Computed properties of Al2CS (P-4m2)

The starting structure is a calculated one from the Open Quantum Materials Database.

Structure relaxed by r2SCAN in the program VASP. Also run on that structure: the hybrid HSE06 (VASP).

Computing times, on virtual CPUs of a shared Intel Xeon server
Method | k-points | One run
r2SCAN (VASP) | 12×12×8 | not given
r2SCAN+D3(BJ) (GPAW) | 12×12×8 | 2.6 min on 2 CPUs
mBEEF (VASP) | 12×12×8 | not given
B3LYP (VASP) | 7×7×4 | not given
HSE06 (VASP) | 7×7×4 | not given
One run is the wall time to compute the 4-atom cell from scratch, at fixed geometry with those k-points, plus any analysis of its bands, orbitals and charges, which differs between methods.

The formation energy's elemental references include diamond-cubic C and the S8 molecule. A mobility here is the drift mobility that phonons alone allow, with no impurities, defects or alloy disorder; a Hall mobility can be 0.6 to 2 times that. It is from the Boltzmann equation at the r2SCAN geometry, with bands fitted to a separate HSE06 run and spin–orbit coupling added. The phonons and couplings are PBEsol's, as the program for them takes no meta-GGA. The phonons are adjusted to match the speeds of sound and zone-centre vibrations of r2SCAN (VASP), and PBEsol's permittivity is lowered by a rule tuned to measured ones. In tests with r2SCAN the mobility was 0.7 to 1.2 times the highest measured one for the purest crystals (Si, Ge, GaAs and InP). Across 33 crystals this ratio was typically 1.3, as it was with PBEsol, and between 0.8 and 5 in four cases out of five. A change of under about 10% can be numerical.

{"space_group": "P-4m2 (No. 115)", "abc_angstrom": [3.44, 3.44, 5.124], "angles": [90, 90, 90], "sites": [["C", "1a", 0, 0, 0], ["Al", "2g", 0, 0.5, 0.1887], ["S", "1c", 0.5, 0.5, 0.5]]}

At 0 K, r2SCAN finds no imaginary vibration at the zone centre.

Band gap (eV): r2SCAN gives 0.80, HSE06 gives 1.20
Formation energy (eV/atom): r2SCAN gives −0.713
Volume per atom (Å³): r2SCAN gives 15.16
Electron mobility at 300 K (mean over directions), in cm²/(V s): r2SCAN gives 826

In r2SCAN the gap is indirect; the valence edge is mainly C p and S p; the conduction edge is mainly Al p and S s. The hybrid B3LYP in the program VASP disagrees on the band gap, giving 1.86 eV. Local-orbital PBEsol in the program SIESTA disagrees on the band gap, giving 0.30 eV. RPA@r2SCAN in the program VASP has no result, as it didn't converge within the allowed steps.